Crystal record: VNiSn (Cmcm)

The starting structure is that of NbPtGe (Pnma), with Nb replaced by V, Ge replaced by Sn, and Pt replaced by Ni.

VASP relaxed the atoms and the lattice in PBE, with PBE PAW potentials (V_pv, Ni_pv, Sn_d), a 520 eV cutoff, Gaussian smearing of 0.1 eV and 5×4×4 k-points along the computed cell's own vectors. The spins are collinear and spin–orbit coupling is left out, so no moment has an orbital part. An atom's moment is the part within a sphere round it, so the atoms' moments needn't add up to the cell's. In a test, such moments on V to Ni lay typically 0.2 to 0.4 μB from measured ordered moments. In a test, a search of spin orders like the one below ended with antiparallel spins for three in four known antiferromagnets, and with parallel ones for seven in eight ferromagnets.

Computing times, on virtual CPUs of a shared server
Method | k-points | Work | Runs | Total CPU time
PBE (VASP) | 5×4×4 | 1 cell of 24 atoms, relaxed | 10 | 18 h
A total includes any relaxation, mostly from another method's geometry, and further runs for band edges, spin states, other properties or references, whose cells and meshes can differ.

The atoms moved far, or the cell changed much in shape, as it relaxed. So its bonds may not be those of the starting structure. The relaxed crystal lies within 0.1 Å of the higher symmetry P63/mmc. In a test of crystals so near a higher symmetry, about one in twenty had stopped over 1 meV per atom short of its minimum. The PBE formation energy is against the pure elements, each relaxed by the same method, and has no fitted corrections. In a test on known compounds, such values lay typically 0.05 eV per atom from measured enthalpies, and over 0.18 in one case of ten. It doesn't show whether the crystal is stable against other compounds.

The crystal is orthorhombic (Cmcm). Its 24-atom cell in extended XYZ format, in Å:
24
Lattice="5.4687 0 0 0 8.8044 -0.0158 0 4.3885 7.6327" pbc="T T T"
V 0 9.895 5.713
V 2.734 9.895 5.713
V 0 3.298 1.904
V 2.734 3.298 1.904
V 0 5.493 5.721
V 2.734 5.493 5.721
V 0 7.7 1.896
V 2.734 7.7 1.896
Ni 1.367 1.103 0.637
Ni 4.102 9.896 3.164
Ni 4.102 12.09 6.98
Ni 1.367 3.297 4.453
Ni 1.367 5.505 0.629
Ni 4.102 5.494 3.172
Ni 4.102 7.688 6.988
Ni 1.367 7.699 4.445
Sn 1.367 9.903 3.168
Sn 4.102 1.096 0.633
Sn 4.102 3.29 4.449
Sn 1.367 12.097 6.984
Sn 1.367 5.501 3.176
Sn 4.102 5.498 0.625
Sn 4.102 7.692 4.441
Sn 1.367 7.695 6.992

Spin moments in μB, in the same order of atoms:
PBE: 1.72 −1.72 1.72 −1.72 −1.72 1.72 −1.72 1.72 0.00 0.00 0.00 0.00 0.00 0.00 0.00 0.00 0.00 0.00 0.00 0.00 0.00 0.00 0.00 0.00

Net spin moment of the 24-atom cell: PBE gives 0.00 μB
Formation energy: PBE gives −0.120 eV/atom
Volume: PBE gives 15.33 Å³ per atom

In PBE the state given has antiparallel spins that cancel, and no gap or one of under 0.1 eV. Its spins started with sizes of 2.5 μB on V. The cell was doubled to hold this order. The crystal was first relaxed from a start with parallel spins, and two other patterns of signs were then tried at that geometry. The lower lay 102 meV per atom of V below the first state, so it was relaxed in its turn and is the one given. The first had parallel spins, with a net moment of 10.40 μB for this cell. An order that wasn't tried may lie lower. The relaxation kept the symmetry of the atoms and their starting spins. Any distortions of under 0.02 Å were then averaged out. The crystal started in the space group Pnma and ended in Cmcm. That change may belong to this one state at 0 K, and need not be seen in a sample.